K4Li4Te3Se (Pm)

K4Li4Te3Se was derived from NaLiTe (Pnma) by replacing Na by K, then replacing 25% of the Te by Se in an ordered pattern.

Method
The geometry is from r2SCAN (our DFT code, 500 eV cutoff) under symmetry constraints. Values from PBEsol (our DFT code) and the machine-learned potential PET-OMAD-S follow a separate relaxation.

Computing times, on virtual CPUs of a shared Intel Xeon server
Method | k-points | One run
r2SCAN (our DFT code) | 3×5×3 | 2.2 min on 1 CPU
PBEsol (our DFT code) | 3×5×3 | 81 s on 1 CPU
HSE06 (our DFT code) | 2×4×2 | 4 min on 1 CPU
CAM-B3LYP (VASP) | 2×3×2 | not given
PET-OMAD-S | n/a | under 1 s on 1 CPU
One run is the wall time to compute the 12-atom cell from scratch, at fixed geometry with those k-points, plus any analysis of its bands, orbitals and charges, which differs between methods. Semilocal runs correct the energies, forces and stresses of HSE06 (our DFT code) for a coarse k-mesh, and a single run's time leaves them out.

Spin-orbit coupling is left out of the properties listed below, though the crystal holds Te.

Structure
The crystal is monoclinic (Pm). Its primitive cell in POSCAR format:
K4Li4Te3Se
1.0
8.2698 0 -0.0652
0 4.8551 0
-0.0659 0 8.308
Li K Se Te
4 4 1 3
Direct
0.6487 0.25 0.0847
0.3562 0.75 0.9278
0.8575 0.75 0.5605
0.1243 0.25 0.4267
0.5025 0.25 0.6762
0.5136 0.75 0.3176
0.0005 0.75 0.194
0.9948 0.25 0.8103
0.7991 0.25 0.4007
0.2023 0.75 0.5969
0.7042 0.75 0.9003
0.2962 0.25 0.1044

Properties
Property | r2SCAN | PBEsol | PET-OMAD-S
Band gap (eV) | 3.07 | 2.44 | n/a
Formation energy (eV/atom) | −1.262 | −1.072 | −1.072
Volume per atom (Å³) | 27.80 | 26.83 | 26.81
Mean static permittivity | n/a | 9.8 | n/a

In r2SCAN the gap is direct; the valence edge is mainly Te p; the conduction edge is mainly K s and Te s. CAM-B3LYP typically makes a semiconductor's gap 2.5 eV too wide. The hybrid CAM-B3LYP in the program VASP disagrees on the band gap, giving 5.88 eV.

Stability
At 0 K, r2SCAN finds no imaginary vibration at the zone centre. Its r2SCAN energy of mixing from KLiTe and KLiSe in the Pnma structure is +9 meV/atom.